Sr2ZnSi (Fm-3m)

Sr2ZnSi was derived from Sr2ZnSn (Fm-3m) by replacing Sn by Si.

Method
Structure relaxed by r2SCAN in the program VASP. Also run on that structure: the hybrid M06-2X (VASP). Relaxed separately: PBEsol (Quantum ESPRESSO) and the machine-learned potential SevenNet-0.

Computing times, on virtual CPUs of a shared Intel Xeon server
Method | k-points | One run
r2SCAN (VASP) | 8×8×8 | not given
r2SCAN (GPAW) | 8×8×8 | 1.8 min on 2 CPUs
PBEsol (Quantum ESPRESSO) | 8×8×8 | not given
TPSS (VASP) | 8×8×8 | not given
r2SCAN-L (VASP) | 8×8×8 | not given
HSE06 (VASP) | 8×8×8 | not given
M06-2X (VASP) | 5×5×5 | not given
SevenNet-0 | n/a | under 1 s on 1 CPU
One run is the wall time to compute the 4-atom cell from scratch, at fixed geometry with those k-points, plus any analysis of its bands, orbitals and charges, which differs between methods. HSE06 (VASP) takes its exact exchange from every second k-point along each axis.

M06-2X is a global hybrid meta-GGA of the Minnesota family, with many parameters that were fitted to molecules. M06-2X typically makes a semiconductor's gap 2.3 eV too wide.

Structure
Cubic, Fm-3m (No. 225), with a = 7.672 Å
Zn 4a (0, 0, 0)
Sr 8c (1/4, 1/4, 1/4)
Si 4b (0, 0, 1/2)

Stability
At 0 K, PBEsol finds no imaginary vibration at the zone centre, though SevenNet-0 finds it unstable, with imaginary vibration in a supercell of 32 atoms (down to 32i cm⁻¹).

Properties
Property | Method and value
Band gap (eV) | r2SCAN gives 0.03, PBEsol gives 0.00, M06-2X gives 1.02
Formation energy (eV/atom) | r2SCAN gives −0.308, PBEsol gives −0.277, SevenNet-0 gives −0.208
Volume per atom (Å³) | r2SCAN gives 28.23, PBEsol gives 26.92, SevenNet-0 gives 28.52
Bulk modulus (GPa) | PBEsol gives 37, SevenNet-0 gives 28
Shear modulus (GPa) | PBEsol gives 28, SevenNet-0 gives 12
Debye temperature from elasticity (K) | PBEsol gives 284, SevenNet-0 gives 189
Highest TO phonon at Γ (cm⁻¹) | PBEsol gives 175, SevenNet-0 gives 147